Relaxed structures: NiSi

Biaxial strain was applied to NiSi in the (100) plane. Positive strain is tensile. The atoms and the rest of the lattice relaxed, so that the only stress is the imposed one.

NiSi (Pnma), -1.2% biaxial strain in the (100) plane, relaxed in PBE (VASP):
{"group": "Pnma", "cell": {"a": 5.212, "b": 3.349, "c": 5.536}, "sites": [["Ni", "4c", 0.0089, 0.25, 0.8132], ["Si", "4c", 0.1787, 0.25, 0.4154]]}

NiSi (Pnma), +1.2% biaxial strain in the (100) plane, relaxed in PBE (VASP):
{"group": "Pnma", "cell": {"a": 5.099, "b": 3.43, "c": 5.671}, "sites": [["Ni", "4c", 0.0084, 0.25, 0.8098], ["Si", "4c", 0.1798, 0.25, 0.4142]]}

NiSi (Pnma), +2.4% biaxial strain in the (100) plane, relaxed in PBE (VASP):
{"group": "Pnma", "cell": {"a": 5.056, "b": 3.471, "c": 5.738}, "sites": [["Ni", "4c", 0.0081, 0.25, 0.8079], ["Si", "4c", 0.1808, 0.25, 0.4138]]}

NiSi (Pnma), +2.4% biaxial strain in the (100) plane, relaxed in r2SCAN (VASP):
{"group": "Pnma", "cell": {"a": 5.005, "b": 3.441, "c": 5.697}, "sites": [["Ni", "4c", 0.0076, 0.25, 0.8069], ["Si", "4c", 0.1809, 0.25, 0.4149]]}

NiSi (Pnma), +2.4% biaxial strain in the (100) plane, other dimensions held, relaxed in PBE (VASP):
{"group": "Pnma", "cell": {"a": 5.145, "b": 3.471, "c": 5.738}, "sites": [["Ni", "4c", 0.0071, 0.25, 0.8079], ["Si", "4c", 0.1816, 0.25, 0.4147]]}
